Relaxed structures: YAl4N5

In YAl4N5, one Al atom in 24 (6-fold site) was replaced by Zr, Cd or Hf. All runs used one cell of 60 atoms, in which the atoms and the lattice relaxed.

Zr substituting for Al (6-fold site) in YAl4N5 (C2/m), 1 in 24, relaxed in r2SCAN:
60
Lattice="1.424 4.4537 6.8981 -1.424 4.4537 -6.8981 -9.827 0 -0.1287" pbc="T T T"
N -2.857 4.449 -5.876
Al -8.873 4.448 -5.288
N -10.221 5.839 -4.798
N -5.37 4.444 -4.737
Al -6.71 2.969 -4.183
Al -6.716 5.932 -4.178
Al -1.811 4.397 -4.093
N -8.061 4.451 -3.551
N -3.161 2.969 -3.455
N -3.222 5.879 -3.468
Al -9.437 2.969 -2.915
Al -9.408 5.911 -2.888
Al -4.527 4.447 -2.844
N -5.871 2.969 -2.303
N -5.899 5.937 -2.305
N -0.975 1.48 -2.233
N -0.975 4.458 -2.233
N -0.956 7.423 -2.137
Al -7.269 1.491 -1.804
Al -7.269 4.447 -1.804
Al -7.295 7.423 -1.807
Al -2.35 2.969 -1.658
Al -2.379 5.93 -1.691
N -8.381 2.969 -1.175
N -8.382 5.935 -1.156
N -3.5 7.423 -1.089
N -3.484 1.476 -1.05
N -3.484 4.463 -1.05
Y -9.816 1.482 -0.17
Y -9.816 4.456 -0.17
Y -4.886 2.969 -0.056
Y -4.94 5.944 -0.078
Y -9.804 7.423 -0.098
N -6.337 1.485 0.939
N -1.566 2.969 0.878
N -6.337 4.453 0.939
N -6.363 7.423 0.942
N -1.433 5.943 1.022
Al -2.593 1.439 1.637
Al -7.4 2.969 1.569
Al -2.593 4.499 1.637
Al -7.449 5.944 1.61
Al -2.541 7.423 1.671
N -8.797 4.553 2.1
N -8.851 7.423 2.137
N -3.959 2.969 2.196
N -3.946 5.948 2.161
Zr -0.351 2.969 2.719
Al -5.292 4.46 2.72
Al -0.387 5.995 2.805
N -6.677 2.969 3.345
N -6.637 5.941 3.347
N -1.798 4.513 3.43
Al -7.984 4.481 4.01
Al -3.154 2.969 4.058
Al -3.103 5.945 4.054
N -4.475 4.455 4.593
Al -0.955 4.462 5.207
N -6.958 4.457 5.742
Y -3.516 4.448 6.82

Zr substituting for Al (6-fold site) in YAl4N5 (C2/m), 1 in 24, relaxed in PBEsol:
60
Lattice="1.3611 4.4863 6.5957 -1.3611 4.4863 -6.5957 -9.9272 0 -0.0128" pbc="T T T"
N -2.877 4.482 -5.743
Al -8.952 4.488 -5.091
N -5.384 4.477 -4.497
N -10.291 5.911 -4.51
Al -6.764 2.991 -3.921
Al -1.822 4.436 -3.882
Al -6.764 5.977 -3.927
N -3.158 2.991 -3.281
N -8.114 4.482 -3.304
N -3.213 5.92 -3.29
Al -9.471 2.991 -2.691
Al -4.513 4.48 -2.699
Al -9.442 5.961 -2.683
N -0.953 1.483 -2.109
N -5.901 2.991 -2.13
N -0.953 4.498 -2.109
N -5.92 5.986 -2.136
N -0.914 7.477 -2.017
Al -7.277 1.496 -1.517
Al -7.277 4.486 -1.517
Al -7.298 7.477 -1.526
Al -2.307 2.991 -1.4
Al -2.32 5.971 -1.418
N -8.402 2.991 -0.889
N -8.407 5.983 -0.902
N -3.474 7.477 -0.886
N -3.471 1.486 -0.841
N -3.471 4.496 -0.841
Y -9.902 1.478 -0.05
Y -4.968 2.991 -0.014
Y -9.902 4.504 -0.05
Y -4.993 5.991 -0.016
Y -9.887 7.477 0.033
Y -4.993 8.963 -0.016
N -1.573 2.991 0.72
N -6.457 1.494 0.862
N -6.457 4.487 0.862
N -1.516 5.986 0.853
N -6.484 7.477 0.873
Al -2.688 1.462 1.43
Al -2.688 4.52 1.43
Al -7.564 2.991 1.457
Al -7.591 5.98 1.504
Al -2.648 7.477 1.485
N -4.013 2.991 2.105
N -8.93 4.557 2.086
N -4.023 5.991 2.098
N -8.983 7.477 2.142
Zr -0.451 2.991 2.66
Al -5.403 4.491 2.668
Al -0.461 6.032 2.714
N -6.777 2.991 3.274
N -1.852 4.548 3.306
N -6.753 5.986 3.292
Al -3.205 2.991 3.912
Al -8.081 4.507 3.913
Al -3.152 5.988 3.896
N -4.559 4.482 4.46
Al -0.959 4.497 5.178
N -7.046 4.485 5.694

Cd substituting for Al (6-fold site) in YAl4N5 (C2/m), 1 in 24, relaxed in r2SCAN:
60
Lattice="1.425 4.4769 6.8029 -1.425 4.4769 -6.8029 -9.8726 0 -0.1208" pbc="T T T"
N -2.862 4.469 -5.81
Al -8.898 4.468 -5.231
N -10.198 5.856 -4.783
N -5.392 4.453 -4.674
Al -6.741 2.985 -4.107
Al -6.745 5.96 -4.105
Al -1.818 4.439 -4.021
N -8.089 4.458 -3.484
N -3.168 2.985 -3.388
N -3.288 5.87 -3.415
Al -9.475 2.985 -2.87
Al -9.481 5.967 -2.865
Al -4.543 4.457 -2.806
N -5.947 5.969 -2.254
N -0.974 1.468 -2.195
N -5.904 2.985 -2.247
N -0.974 4.501 -2.195
N -0.935 7.461 -2.066
Al -7.302 1.493 -1.737
Al -7.302 4.476 -1.737
Al -2.378 5.982 -1.694
Al -7.319 7.461 -1.747
Al -2.339 2.985 -1.542
N -8.421 2.985 -1.079
N -8.426 5.962 -1.097
N -3.507 7.461 -1.072
N -3.503 1.471 -1.014
N -3.503 4.498 -1.014
Y -9.863 1.478 -0.123
Y -9.863 4.491 -0.123
Y -4.949 5.981 -0.078
Y -9.835 7.461 -0.073
Y -4.905 2.985 -0.043
N -1.67 2.985 0.642
N -6.335 1.492 0.919
N -6.335 4.477 0.919
N -6.402 7.461 0.902
N -1.437 5.977 0.993
Al -7.459 2.985 1.544
Al -2.605 1.448 1.587
Al -2.605 4.522 1.587
Al -7.473 5.978 1.572
Al -2.552 7.461 1.646
N -8.773 4.59 2.02
N -3.967 5.993 2.128
N -8.892 7.461 2.122
N -3.969 2.985 2.168
Cd -0.398 2.985 2.637
Al -5.32 4.486 2.698
Al -0.393 6.007 2.782
N -6.71 2.985 3.313
N -6.664 5.988 3.319
N -1.863 4.576 3.388
Al -8.056 4.479 3.938
Al -3.139 2.985 3.979
Al -3.118 5.989 3.996
N -4.522 4.477 4.549
Al -0.953 4.464 5.109
N -7.001 4.484 5.705
Y -3.524 4.465 6.725

Cd substituting for Al (6-fold site) in YAl4N5 (C2/m), 1 in 24, relaxed in PBEsol:
60
Lattice="1.3797 4.5013 6.6023 -1.3797 4.5013 -6.6023 -9.934 0 -0.0387" pbc="T T T"
N -2.868 4.497 -5.72
Al -8.948 4.494 -5.111
N -10.234 5.887 -4.573
N -5.402 4.475 -4.51
Al -6.775 3.001 -3.927
Al -1.826 4.473 -3.891
Al -6.781 5.998 -3.931
N -3.168 3.001 -3.283
N -8.114 4.478 -3.319
N -3.278 5.894 -3.286
Al -9.485 3.001 -2.719
Al -4.544 4.481 -2.705
Al -9.489 5.993 -2.723
N -0.956 1.483 -2.113
N -5.916 3.001 -2.124
N -0.956 4.519 -2.113
N -5.959 6.001 -2.129
N -0.905 7.502 -2.015
Al -7.296 1.497 -1.529
Al -7.296 4.504 -1.529
Al -2.341 6.005 -1.527
Al -7.313 7.502 -1.544
Al -2.318 3.001 -1.437
N -3.485 1.484 -0.869
N -8.433 3.001 -0.885
N -3.485 4.517 -0.869
N -8.452 5.997 -0.923
N -3.479 7.502 -0.92
Y -9.924 1.489 -0.035
Y -4.945 3.001 -0.012
Y -9.924 4.513 -0.035
Y -4.972 6.012 -0.031
Y -9.902 7.502 0.007
Y -4.972 8.992 -0.031
N -1.662 3.001 0.629
N -6.477 7.502 0.838
N -6.418 1.498 0.85
N -6.418 4.504 0.85
N -1.488 6.006 0.882
Al -2.669 1.464 1.476
Al -7.564 3.001 1.456
Al -2.669 4.538 1.476
Al -7.568 6.009 1.491
Al -2.627 7.502 1.513
N -8.854 4.616 2.029
N -4.014 3.001 2.119
N -4.022 6.028 2.092
N -8.978 7.502 2.112
Cd -0.437 3.001 2.58
Al -5.401 4.505 2.671
Al -0.447 6.03 2.712
N -6.767 3.001 3.264
N -1.899 4.609 3.316
N -6.735 6.025 3.284
Al -3.16 3.001 3.891
Al -8.11 4.51 3.879
Al -3.164 6.022 3.897
N -4.579 4.502 4.473
Al -0.961 4.498 5.075
N -7.072 4.506 5.68

Hf substituting for Al (6-fold site) in YAl4N5 (C2/m), 1 in 24, relaxed in r2SCAN:
60
Lattice="1.4234 4.4455 6.9204 -1.4234 4.4455 -6.9204 -9.8148 0 -0.1303" pbc="T T T"
N -2.86 4.441 -5.887
Al -8.863 4.443 -5.304
N -10.22 5.855 -4.824
N -5.366 4.438 -4.746
Al -6.705 2.964 -4.199
Al -6.706 5.92 -4.196
Al -1.81 4.393 -4.116
N -8.06 4.444 -3.562
N -3.162 2.964 -3.474
N -3.209 5.878 -3.477
Al -9.427 2.964 -2.926
Al -4.527 4.441 -2.852
Al -9.392 5.902 -2.899
N -0.973 1.476 -2.25
N -5.867 2.964 -2.313
N -0.973 4.451 -2.25
N -5.886 5.926 -2.316
N -0.958 7.409 -2.155
Al -7.265 1.489 -1.815
Al -7.265 4.438 -1.815
Al -7.284 7.409 -1.819
Al -2.36 2.964 -1.699
Al -2.379 5.916 -1.698
N -8.372 2.964 -1.176
N -8.369 5.924 -1.17
N -3.474 1.478 -1.063
N -3.474 4.45 -1.063
N -3.492 7.409 -1.095
Y -9.818 1.472 -0.182
Y -9.818 4.455 -0.182
Y -4.888 2.964 -0.061
Y -4.932 5.932 -0.075
Y -9.787 7.409 -0.097
N -1.517 2.964 0.936
N -6.328 1.482 0.953
N -6.328 4.445 0.953
N -1.437 5.931 1.034
N -6.355 7.409 0.953
Al -7.39 2.964 1.583
Al -7.439 5.93 1.616
Al -2.582 1.441 1.656
Al -2.582 4.486 1.656
Al -2.54 7.409 1.68
N -8.796 4.518 2.096
N -8.843 7.409 2.141
N -3.943 2.964 2.196
N -3.942 5.935 2.174
Al -5.282 4.453 2.725
Hf -0.352 2.964 2.753
Al -0.387 5.98 2.804
N -6.665 2.964 3.356
N -1.785 4.495 3.444
N -6.636 5.929 3.358
Al -7.969 4.471 4.022
Al -3.15 2.964 4.076
Al -3.104 5.932 4.068
N -4.463 4.447 4.604
Al -0.956 4.456 5.222
N -6.945 4.449 5.751
Y -3.508 4.441 6.845

Hf substituting for Al (6-fold site) in YAl4N5 (C2/m), 1 in 24, relaxed in PBEsol:
60
Lattice="1.3562 4.4827 6.5903 -1.3562 4.4827 -6.5903 -9.9268 0 -0.0057" pbc="T T T"
N -2.877 4.479 -5.737
Al -8.951 4.485 -5.088
N -5.38 4.476 -4.489
Al -6.762 2.988 -3.915
Al -1.82 4.436 -3.884
Al -6.762 5.973 -3.92
N -3.157 2.988 -3.28
N -8.115 4.48 -3.297
N -3.202 5.925 -3.285
Al -9.467 2.988 -2.684
Al -4.512 4.479 -2.694
Al -9.437 5.957 -2.676
N -0.951 1.483 -2.11
N -5.9 2.988 -2.126
N -0.951 4.494 -2.11
N -5.915 5.981 -2.131
N -0.916 7.471 -2.023
Al -7.275 1.495 -1.508
Al -7.275 4.482 -1.508
Al -7.294 7.471 -1.515
Al -2.309 2.988 -1.414
Al -2.319 5.965 -1.41
N -8.398 2.988 -0.879
N -8.401 5.978 -0.892
N -3.47 7.471 -0.879
N -3.464 1.488 -0.838
N -3.464 4.489 -0.838
Y -9.904 1.476 -0.045
Y -4.971 2.988 -0.011
Y -9.904 4.501 -0.045
Y -4.991 5.985 -0.011
Y -9.887 7.471 0.037
Y -4.991 8.958 -0.011
N -1.555 2.988 0.751
N -6.461 1.493 0.867
N -6.461 4.484 0.867
N -1.521 5.981 0.853
N -6.484 7.471 0.877
Al -2.687 1.464 1.432
Al -2.687 4.513 1.432
Al -7.569 2.988 1.459
Al -7.594 5.975 1.502
Al -2.651 7.471 1.481
N -8.943 1.44 2.092
N -4.012 2.988 2.104
N -8.943 4.537 2.092
N -4.024 5.984 2.102
N -8.984 7.471 2.143
Hf -0.458 2.988 2.669
Al -5.406 4.487 2.67
Al -0.464 6.024 2.706
N -6.779 2.988 3.279
N -1.846 4.535 3.306
N -6.759 5.98 3.293
Al -3.209 2.988 3.914
Al -8.081 4.502 3.914
Al -3.156 5.981 3.896
N -4.558 4.479 4.459
Al -0.962 4.494 5.18
N -7.044 4.481 5.698
